Relaxed structures: CaYSeS

In CaYSeS, every Y atom was replaced by Sc, In or Lu. Each began in the structure of CaYSeS, and the atoms and the lattice relaxed within its symmetry.

CaYSeS (R3m), relaxed in BLYP (VASP):
{"group": "R3m", "cell": {"a": 4.083, "c": 20.375}, "sites": [["Ca", "3a", 0, 0, 0.0001], ["S", "3a", 0, 0, 0.2533], ["Se", "3a", 0, 0, 0.7562], ["Y", "3a", 0, 0, 0.509]]}

CaYSeS (R3m), relaxed in r2SCAN+SOC (our DFT code):
{"group": "R3m", "cell": {"a": 4.012, "c": 20.026}, "sites": [["Ca", "3a", 0, 0, 0.9997], ["S", "3a", 0, 0, 0.7467], ["Se", "3a", 0, 0, 0.2438], ["Y", "3a", 0, 0, 0.4911]]}

CaYSeS (R3m), relaxed in TM (VASP):
{"group": "R3m", "cell": {"a": 3.99, "c": 19.966}, "sites": [["Ca", "3a", 0, 0, 0.0003], ["S", "3a", 0, 0, 0.2534], ["Se", "3a", 0, 0, 0.756], ["Y", "3a", 0, 0, 0.5089]]}

CaYSeS (R3m), relaxed in HSE12s (our DFT code):
{"group": "R3m", "cell": {"a": 3.997, "c": 20.063}, "sites": [["Ca", "3a", 0, 0, 0.9998], ["S", "3a", 0, 0, 0.7468], ["Se", "3a", 0, 0, 0.2436], ["Y", "3a", 0, 0, 0.4911]]}

CaYSeS (R3m), relaxed in optB88-vdW (SIESTA):
{"group": "R3m", "cell": {"a": 4.02, "c": 20.061}, "sites": [["Ca", "3a", 0, 0, 0.0001], ["S", "3a", 0, 0, 0.7465], ["Se", "3a", 0, 0, 0.2441], ["Y", "3a", 0, 0, 0.4906]]}

CaScSeS (R3m), relaxed in r2SCAN+SOC (our DFT code):
{"group": "R3m", "cell": {"a": 3.89, "c": 19.534}, "sites": [["Ca", "3a", 0, 0, 0.0001], ["S", "3a", 0, 0, 0.2487], ["Sc", "3a", 0, 0, 0.509], ["Se", "3a", 0, 0, 0.7609]]}

CaScSeS (R3m), relaxed in TM (VASP):
{"group": "R3m", "cell": {"a": 3.872, "c": 19.485}, "sites": [["Ca", "3a", 0, 0, 0.0001], ["S", "3a", 0, 0, 0.2487], ["Sc", "3a", 0, 0, 0.5091], ["Se", "3a", 0, 0, 0.7608]]}

CaScSeS (R3m), relaxed in HSE06 (our DFT code):
{"group": "R3m", "cell": {"a": 3.873, "c": 19.567}, "sites": [["Ca", "3a", 0, 0, 0.9999], ["S", "3a", 0, 0, 0.2485], ["Sc", "3a", 0, 0, 0.5092], ["Se", "3a", 0, 0, 0.7612]]}

CaScSeS (R3m), relaxed in HSE12s (our DFT code):
{"group": "R3m", "cell": {"a": 3.872, "c": 19.545}, "sites": [["Ca", "3a", 0, 0, 0.0001], ["S", "3a", 0, 0, 0.7517], ["Sc", "3a", 0, 0, 0.4908], ["Se", "3a", 0, 0, 0.2387]]}

CaInSeS (R3m), unstable to distortion according to a learned potential, relaxed in r2SCAN+SOC (our DFT code):
{"group": "R3m", "cell": {"a": 4.073, "c": 20.599}, "sites": [["Ca", "3a", 0, 0, 0.9998], ["In", "3a", 0, 0, 0.4937], ["S", "3a", 0, 0, 0.7426], ["Se", "3a", 0, 0, 0.2452]]}

CaInSeS (R3m), unstable to distortion according to a learned potential, relaxed in TM (VASP):
{"group": "R3m", "cell": {"a": 4.028, "c": 20.652}, "sites": [["Ca", "3a", 0, 0, 0.9996], ["In", "3a", 0, 0, 0.4936], ["S", "3a", 0, 0, 0.7432], ["Se", "3a", 0, 0, 0.245]]}

CaInSeS (R3m), unstable to distortion according to a learned potential, relaxed in HSE06 (our DFT code):
{"group": "R3m", "cell": {"a": 4.066, "c": 20.667}, "sites": [["Ca", "3a", 0, 0, 0], ["In", "3a", 0, 0, 0.4939], ["S", "3a", 0, 0, 0.7426], ["Se", "3a", 0, 0, 0.2449]]}

CaInSeS (R3m), unstable to distortion according to a learned potential, relaxed in HSE12s (our DFT code):
{"group": "R3m", "cell": {"a": 4.065, "c": 20.629}, "sites": [["Ca", "3a", 0, 0, 0], ["In", "3a", 0, 0, 0.4939], ["S", "3a", 0, 0, 0.7428], ["Se", "3a", 0, 0, 0.2446]]}

CaLuSeS (R3m), relaxed in PBEsol (our DFT code):
{"group": "R3m", "cell": {"a": 3.905, "c": 19.57}, "sites": [["Ca", "3a", 0, 0, 0.9999], ["Lu", "3a", 0, 0, 0.5094], ["S", "3a", 0, 0, 0.2509], ["Se", "3a", 0, 0, 0.7585]]}

CaLuSeS (R3m), relaxed in BLYP (VASP):
{"group": "R3m", "cell": {"a": 4.034, "c": 20.121}, "sites": [["Ca", "3a", 0, 0, 0.9997], ["Lu", "3a", 0, 0, 0.5095], ["S", "3a", 0, 0, 0.251], ["Se", "3a", 0, 0, 0.7585]]}

CaLuSeS (R3m), relaxed in r2SCAN+SOC (our DFT code):
{"group": "R3m", "cell": {"a": 3.948, "c": 19.754}, "sites": [["Ca", "3a", 0, 0, 0], ["Lu", "3a", 0, 0, 0.5094], ["S", "3a", 0, 0, 0.2506], ["Se", "3a", 0, 0, 0.7588]]}

CaLuSeS (R3m), relaxed in HSE06 (our DFT code):
{"group": "R3m", "cell": {"a": 3.952, "c": 19.833}, "sites": [["Ca", "3a", 0, 0, 0.0002], ["Lu", "3a", 0, 0, 0.4906], ["S", "3a", 0, 0, 0.749], ["Se", "3a", 0, 0, 0.2415]]}

CaLuSeS (R3m), relaxed in HSE12s (our DFT code):
{"group": "R3m", "cell": {"a": 3.955, "c": 19.83}, "sites": [["Ca", "3a", 0, 0, 0.9999], ["Lu", "3a", 0, 0, 0.5093], ["S", "3a", 0, 0, 0.2511], ["Se", "3a", 0, 0, 0.7584]]}

CaLuSeS (R3m), relaxed in optB88-vdW (SIESTA):
{"group": "R3m", "cell": {"a": 3.967, "c": 19.826}, "sites": [["Ca", "3a", 0, 0, 0.9995], ["Lu", "3a", 0, 0, 0.5098], ["S", "3a", 0, 0, 0.2511], ["Se", "3a", 0, 0, 0.7582]]}

CaInSeS (R3m), held on the lattice of CaYSeS, relaxed in r2SCAN (our DFT code):
{"group": "R3m", "cell": {"a": 4.013, "c": 20.025}, "sites": [["Ca", "3a", 0, 0, 0.9995], ["In", "3a", 0, 0, 0.4933], ["S", "3a", 0, 0, 0.743], ["Se", "3a", 0, 0, 0.2454]]}

CaInSeS (R3m), held on the lattice of CaYSeS, relaxed in PBEsol (our DFT code):
{"group": "R3m", "cell": {"a": 3.962, "c": 19.809}, "sites": [["Ca", "3a", 0, 0, 0.9996], ["In", "3a", 0, 0, 0.4931], ["S", "3a", 0, 0, 0.743], ["Se", "3a", 0, 0, 0.2456]]}

CaInSeS (R3m), held on the lattice of CaYSeS, relaxed in r2SCAN+SOC (our DFT code):
{"group": "R3m", "cell": {"a": 4.012, "c": 20.026}, "sites": [["Ca", "3a", 0, 0, 0.9995], ["In", "3a", 0, 0, 0.4933], ["S", "3a", 0, 0, 0.7431], ["Se", "3a", 0, 0, 0.2454]]}

CaInSeS (R3m), held on the lattice of CaYSeS, relaxed in TM (VASP):
{"group": "R3m", "cell": {"a": 3.99, "c": 19.966}, "sites": [["Ca", "3a", 0, 0, 0.0007], ["In", "3a", 0, 0, 0.5067], ["S", "3a", 0, 0, 0.2566], ["Se", "3a", 0, 0, 0.7548]]}

CaInSeS (R3m), held on the lattice of CaYSeS, relaxed in HSE06 (our DFT code):
{"group": "R3m", "cell": {"a": 3.997, "c": 20.077}, "sites": [["Ca", "3a", 0, 0, 0.9996], ["In", "3a", 0, 0, 0.4934], ["S", "3a", 0, 0, 0.7431], ["Se", "3a", 0, 0, 0.2451]]}

CaInSeS (R3m), held on the lattice of CaYSeS, relaxed in HSE12s (our DFT code):
{"group": "R3m", "cell": {"a": 3.997, "c": 20.062}, "sites": [["Ca", "3a", 0, 0, 0.9997], ["In", "3a", 0, 0, 0.4935], ["S", "3a", 0, 0, 0.7433], ["Se", "3a", 0, 0, 0.2449]]}
